Relaxed structures: Sc2O3

A uniaxial stress strained Sc2O3 along [001]. Positive strain is tensile. The atoms and the rest of the lattice relaxed, so that the only stress is the imposed one.

Sc2O3 (C2/m), -1.2% uniaxial strain along [001], relaxed in r2SCAN (VASP):
{"group": "C2/m", "cell": {"a": 11.908, "b": 3.17, "c": 6.696, "beta": 107.5}, "sites": [["O", "4i", 0.0311, 0.5, 0.7982], ["O", "4i", 0.1578, 0, 0.5223], ["O", "4i", 0.2107, 0, 0.1461], ["Sc", "4i", 0.1375, 0, 0.8204], ["Sc", "4i", 0.1464, 0.5, 0.3224]]}

Sc2O3 (C2/m), -1.2% uniaxial strain along [001], relaxed in PBEsol (VASP):
{"group": "C2/m", "cell": {"a": 11.867, "b": 3.151, "c": 6.649, "beta": 107.71}, "sites": [["O", "4i", 0.0313, 0.5, 0.7992], ["O", "4i", 0.1578, 0, 0.5214], ["O", "4i", 0.2115, 0, 0.1464], ["Sc", "4i", 0.1373, 0, 0.82], ["Sc", "4i", 0.1465, 0.5, 0.321]]}

Sc2O3 (C2/m), -2.4% uniaxial strain along [001], relaxed in r2SCAN (VASP):
{"group": "C2/m", "cell": {"a": 11.968, "b": 3.179, "c": 6.615, "beta": 107.99}, "sites": [["O", "4i", 0.0314, 0.5, 0.7996], ["O", "4i", 0.1576, 0, 0.5197], ["O", "4i", 0.2116, 0, 0.1461], ["Sc", "4i", 0.1364, 0, 0.8181], ["Sc", "4i", 0.1463, 0.5, 0.3184]]}

Sc2O3 (C2/m), -2.4% uniaxial strain along [001], relaxed in PBEsol (VASP):
{"group": "C2/m", "cell": {"a": 11.934, "b": 3.161, "c": 6.569, "beta": 108.35}, "sites": [["O", "4i", 0.0317, 0.5, 0.8011], ["O", "4i", 0.1575, 0, 0.5182], ["O", "4i", 0.2126, 0, 0.1464], ["Sc", "4i", 0.1363, 0, 0.8172], ["Sc", "4i", 0.1464, 0.5, 0.3163]]}

Sc2O3 (C2/m), -3.6% uniaxial strain along [001], relaxed in r2SCAN (VASP):
{"group": "C2/m", "cell": {"a": 12.044, "b": 3.189, "c": 6.534, "beta": 108.87}, "sites": [["O", "4i", 0.0321, 0.5, 0.8022], ["O", "4i", 0.157, 0, 0.5156], ["O", "4i", 0.2129, 0, 0.1461], ["Sc", "4i", 0.1354, 0, 0.8147], ["Sc", "4i", 0.146, 0.5, 0.3127]]}

Sc2O3 (C2/m), -3.6% uniaxial strain along [001], relaxed in PBEsol (VASP):
{"group": "C2/m", "cell": {"a": 12.022, "b": 3.171, "c": 6.491, "beta": 109.54}, "sites": [["O", "4i", 0.0328, 0.5, 0.8051], ["O", "4i", 0.1566, 0, 0.5127], ["O", "4i", 0.2144, 0, 0.1464], ["Sc", "4i", 0.1353, 0, 0.8127], ["Sc", "4i", 0.1459, 0.5, 0.3088]]}

Sc2O3 (C2/m), -3.6% uniaxial strain along [001], other dimensions held, relaxed in r2SCAN (VASP):
{"group": "C2/m", "cell": {"a": 11.823, "b": 3.161, "c": 6.533, "beta": 106.67}, "sites": [["O", "4i", 0.0302, 0.5, 0.802], ["O", "4i", 0.1567, 0, 0.5219], ["O", "4i", 0.2124, 0, 0.1478], ["Sc", "4i", 0.1358, 0, 0.8216], ["Sc", "4i", 0.1463, 0.5, 0.3208]]}

Sc2O3 (C2/m), -3.6% uniaxial strain along [001], other dimensions held, relaxed in PBEsol (VASP):
{"group": "C2/m", "cell": {"a": 11.775, "b": 3.143, "c": 6.488, "beta": 106.76}, "sites": [["O", "4i", 0.0303, 0.5, 0.8034], ["O", "4i", 0.1566, 0, 0.5211], ["O", "4i", 0.2134, 0, 0.1484], ["Sc", "4i", 0.1357, 0, 0.8215], ["Sc", "4i", 0.1464, 0.5, 0.3197]]}
